Relaxed structures: ZrO2

The amount of P in ZrO2 was varied, by putting it in place of one O atom in cells of 24, 12 and 6 atoms. In each cell the atoms and the lattice relaxed.

P substituting for O in ZrO2 (P42/nmc), 6.25% P, spin-polarized, relaxed in r2SCAN (VASP):
24
Lattice="0 7.1535 0 -7.6776 0 0 3.8388 3.5767 5.3637" pbc="T T T"
O -3.839 5.365 0.723
O 0 1.788 0.967
O -3.839 1.788 1.08
O 0 5.365 1.095
O -5.586 3.614 1.688
O -2.091 3.614 1.688
O -5.586 7.116 1.688
O -2.091 7.116 1.688
Zr -5.441 1.788 2.584
Zr -2.237 1.788 2.584
Zr -1.904 5.365 2.808
Zr 1.904 5.365 2.808
P 0 8.942 3.431
O -3.839 5.365 3.564
O 0 5.365 3.77
O -3.839 8.942 3.835
O -1.99 3.721 4.43
O 1.99 3.721 4.43
O -1.99 7.009 4.43
O 1.99 7.009 4.43
Zr 0 3.619 5.328
Zr 0 7.111 5.328
Zr -3.839 3.575 5.356
Zr -3.839 7.155 5.356

P substituting for O in ZrO2 (P42/nmc), 6.25% P, spin-polarized, relaxed in PBEsol (Quantum ESPRESSO):
24
Lattice="0 7.0968 0 -7.6603 0 0 3.8302 3.5484 5.2973" pbc="T T T"
O -3.83 5.323 0.76
O 0 1.774 0.988
O -3.83 1.774 1.078
O 0 5.323 1.109
O -5.582 3.582 1.644
O -2.078 3.582 1.644
O -5.582 7.063 1.644
O -2.078 7.063 1.644
Zr -5.422 1.774 2.571
Zr -2.239 1.774 2.571
Zr -1.895 5.323 2.764
Zr 1.895 5.323 2.764
P 0 8.871 3.365
O -3.83 5.323 3.55
O 0 5.323 3.732
O -3.83 8.871 3.819
O -1.986 3.668 4.352
O 1.986 3.668 4.352
O -1.986 6.977 4.352
O 1.986 6.977 4.352
Zr -3.83 3.548 5.292
Zr 0 3.583 5.262
Zr -3.83 7.097 5.292
Zr 0 7.062 5.262

P substituting for O in ZrO2 (P42/nmc), 12.5% P, relaxed in r2SCAN (VASP):
12
Lattice="-3.9666 3.6314 0.1064 -3.8659 -3.5199 -0.3814 4.115 0.3341 5.6595" pbc="T T T"
Zr 0.023 0.131 0.238
O -4.407 -1.568 0.66
O -3.772 1.561 1.145
O -6.277 0.209 1.486
O -1.499 -0.22 1.77
Zr -2.09 1.63 2.548
Zr -1.381 -2.074 2.631
P -3.778 -0.831 3.374
O 0.27 -1.394 3.787
O -1.713 0.747 4.429
O 2.077 0.575 4.85
Zr 0.125 0.409 5.287

P substituting for O in ZrO2 (P42/nmc), 12.5% P, relaxed in PBEsol (Quantum ESPRESSO):
12
Lattice="-3.9473 3.5925 0.112 -3.8531 -3.4892 -0.3881 4.1006 0.3462 5.6285" pbc="T T T"
Zr 0.021 0.132 0.238
O -4.389 -1.546 0.672
O -3.754 1.55 1.129
O -6.263 0.205 1.485
O -1.496 -0.22 1.754
Zr -2.088 1.612 2.539
Zr -1.365 -2.062 2.606
P -3.756 -0.806 3.337
O 0.268 -1.36 3.778
O -1.713 0.741 4.408
O 2.086 0.569 4.825
Zr 0.13 0.416 5.235

P substituting for O in ZrO2 (P42/nmc), 25% P, relaxed in r2SCAN (VASP):
6
Lattice="3.4963 0 0 0 3.8215 0 0 0 6.9179" pbc="T T T"
Zr 0 0 0.28
O 0 1.911 1.287
O 1.748 0 2.007
Zr 1.748 1.911 2.705
P 0 1.911 4.691
O 1.748 0 6.325

P substituting for O in ZrO2 (P42/nmc), 25% P, relaxed in PBEsol (Quantum ESPRESSO):
6
Lattice="3.4662 0 0 0 3.8007 0 0 0 6.8077" pbc="T T T"
Zr 0 0 0.266
O 0 1.9 1.278
O 1.733 0 1.965
Zr 1.733 1.9 2.67
P 0 1.9 4.66
O 1.733 0 6.18

P substituting for O in ZrO2 (P42/nmc), 25% P, relaxed in PBE (GPAW):
6
Lattice="3.4875 0 0 0 3.8304 0 0 0 6.9693" pbc="T T T"
Zr 0 0 0.29
O 0 1.915 1.286
O 1.744 0 2.03
Zr 1.744 1.915 2.721
P 0 1.915 4.717
O 1.744 0 6.379
